Tetragonal CoRhCu2Al8 from first principles

CoRhCu2Al8 was derived from RhCuAl4 (I422; itself made from Al2Cu by substitution) by replacing 50% of the Rh by Co in an ordered pattern.

Structure relaxed by PBEsol in the program GPAW. Also run on that structure: r2SCAN (VASP). Relaxed separately: the machine-learned potential PET-OMat-S.

Computing times, on virtual CPUs of a shared server
Method | k-points | One run
PBEsol (GPAW) | 6×5×5 | 1.9 min on 6 CPUs
r2SCAN (VASP) | 6×5×5 | not given
PET-OMat-S | n/a | under 1 s on 1 CPU
One run is the wall time to compute the 12-atom cell from scratch, at fixed geometry with those k-points, plus any analysis of its bands, orbitals and charges, which differs between methods.

The density of states is a broadened average over interpolated bands, and can be 20% or more from the value at the Fermi level itself. The properties listed below are for a state with no moment on Co.

The crystal is tetragonal (P422). Its primitive cell in POSCAR format:
CoRhCu2Al8
1.0
-4.9364 0 0
0 0 5.9268
0 5.9268 0
Al Cu Co Rh
8 2 1 1
Direct
0.7561 0.3277 0.1618
0.2439 0.8382 0.6723
0.7561 0.1618 0.6723
0.2439 0.6723 0.1618
0.7561 0.8382 0.3277
0.2439 0.3277 0.8382
0.7561 0.6723 0.8382
0.2439 0.1618 0.3277
0.5 0 0
0 0.5 0.5
0 0 0
0.5 0.5 0.5

Property | Method and value
Formation energy (eV/atom) | PBEsol gives −0.365, PET-OMat-S gives −0.347
Volume per atom (Å³) | PBEsol gives 14.45, PET-OMat-S gives 14.85
Bulk modulus (GPa) | PET-OMat-S gives 97
Density of states within 0.4 eV of E_F (states/eV per atom) | PBEsol gives 0.45, r2SCAN gives 0.41

It has no band gap in PBEsol.

At 0 K, PET-OMat-S finds no imaginary vibration in a supercell of 24 atoms.